HfTi2Ga2 (P4/mbm)

The starting structure is a calculated one from the Alexandria database (agm003022891).

How was it computed?
r2SCAN: meta-GGA DFT (our DFT code), gave the structure
PBEsol: plane-wave DFT (our DFT code), relaxed for itself
PET-OMAD-S: machine-learned potential, relaxed for itself

Computing times, on virtual CPUs of a shared AMD EPYC server
Method | k-points | One run
r2SCAN (our DFT code) | 5×5×10 | 54 s on 1 CPU
r2SCAN (VASP) | 5×5×10 | not given
PBEsol (our DFT code) | 5×5×10 | 34 s on 1 CPU
r2SCAN+SOC (our DFT code) | 5×5×10 | 82 s on 2 CPUs
OFR2 (VASP) | 5×5×10 | not given
HSE06 (our DFT code) | 5×5×10 | 46 s on 8 CPUs
HISS (our DFT code) | 5×5×10 | 52 s on 8 CPUs
PET-OMAD-S | n/a | under 1 s on 1 CPU
One run is the wall time to compute the 10-atom cell from scratch, at fixed geometry with those k-points, plus any analysis of its bands, orbitals and charges, which differs between methods.

The density of states is a broadened average over interpolated bands, and can be 20% or more from the value at the Fermi level itself. The k-mesh alone can make changes of about 3% in the density of states, so its trend here is hardly resolved.

Where are the atoms?
The crystal is tetragonal (P4/mbm). Its primitive cell in JSON:
{"lattice_angstrom": [[7.2518, 0.0, 0.0], [0.0, 7.2518, 0.0], [0.0, 0.0, 3.248]], "species": ["Ti", "Ti", "Ti", "Ti", "Ga", "Ga", "Ga", "Ga", "Hf", "Hf"], "fractional": [[0.1763, 0.6763, 0.5], [0.8237, 0.3237, 0.5], [0.3237, 0.1763, 0.5], [0.6763, 0.8237, 0.5], [0.3768, 0.8768, 0.0], [0.6232, 0.1232, 0.0], [0.1232, 0.3768, 0.0], [0.8768, 0.6232, 0.0], [0.0, 0.0, 0.0], [0.5, 0.5, 0.0]]}

What does the calculation predict?
Method | Formation energy (eV/atom) | Bulk modulus (GPa) | Density of states within 0.4 eV of E_F (states/eV per atom) | Shear modulus (GPa)
r2SCAN | −0.478 | n/a | 0.92 | n/a
PBEsol | −0.465 | 130 | 0.96 | 84
PET-OMAD-S | −0.465 | 116 | n/a | 65

The hybrid HISS in our DFT code disagrees on the density of states within 0.4 eV of E_F, giving 0.67 states/eV per atom.

What is known of its stability?
At 0 K, PBEsol finds no imaginary vibration at the zone centre.